Computed properties of Sc5HfCu4 (P4/mmm)

The starting structure is a calculated one from the Alexandria database (agm006039215).

r2SCAN: meta-GGA DFT (our DFT code), gave the structure
HSE06: hybrid DFT (our DFT code), relaxed for itself
PBEsol: plane-wave DFT (our DFT code), relaxed for itself
optB86b-vdW+SOC: plane-wave DFT (VASP), at the r2SCAN geometry

Computing times, on virtual CPUs of a shared AMD EPYC server
Method | k-points | One run
r2SCAN (our DFT code) | 11×11×2 | 67 s on 1 CPU
PBEsol (our DFT code) | 11×11×2 | 36 s on 1 CPU
optB86b-vdW+SOC (VASP) | 11×11×2 | not given
MGGAC (VASP) | 11×11×2 | not given
r2SCAN+rVV10 (our DFT code) | 11×11×2 | 43 s on 1 CPU
HSE06 (our DFT code) | 10×10×2 | 47 s on 8 CPUs
One run is the wall time to compute the 10-atom cell from scratch, at fixed geometry with those k-points, plus any analysis of its bands, orbitals and charges, which differs between methods.

HSE06 tends to make a metal's bands too wide and its moments too large, so a GGA is often nearer to measurement. The density of states is a broadened average over interpolated bands, and can be 20% or more from the value at the Fermi level itself.

data_Sc5HfCu4
_symmetry_space_group_name_H-M 'P4/mmm'
_symmetry_Int_Tables_number 123
_cell_length_a 3.212
_cell_length_b 3.212
_cell_length_c 17.634
_cell_angle_alpha 90
_cell_angle_beta 90
_cell_angle_gamma 90
loop_
_atom_site_label
_atom_site_fract_x
_atom_site_fract_y
_atom_site_fract_z
Sc1 0 0 0
Sc2 0 0 0.1857
Sc3 0 0 0.3718
Cu1 0.5 0.5 0.092
Cu2 0.5 0.5 0.2776
Hf1 0.5 0.5 0.5

Formation energy (eV/atom): r2SCAN gives −0.214, HSE06 gives −0.203, PBEsol gives −0.205
Volume per atom (Å³): r2SCAN gives 18.20, HSE06 gives 18.67, PBEsol gives 17.65
Bulk modulus (GPa): r2SCAN gives 91, PBEsol gives 93
Density of states at E_F (states/eV per atom): r2SCAN gives 0.76, HSE06 gives 0.65, PBEsol gives 0.81, optB86b-vdW+SOC gives 0.84
Shear modulus (GPa): r2SCAN gives 44, PBEsol gives 46
Debye temperature from elasticity (K): r2SCAN gives 341, PBEsol gives 347
Highest phonon at Γ (cm⁻¹): PBEsol gives 238

It has no band gap in r2SCAN. It has none in HSE06 either.

At 0 K, PBEsol finds no imaginary vibration at the zone centre.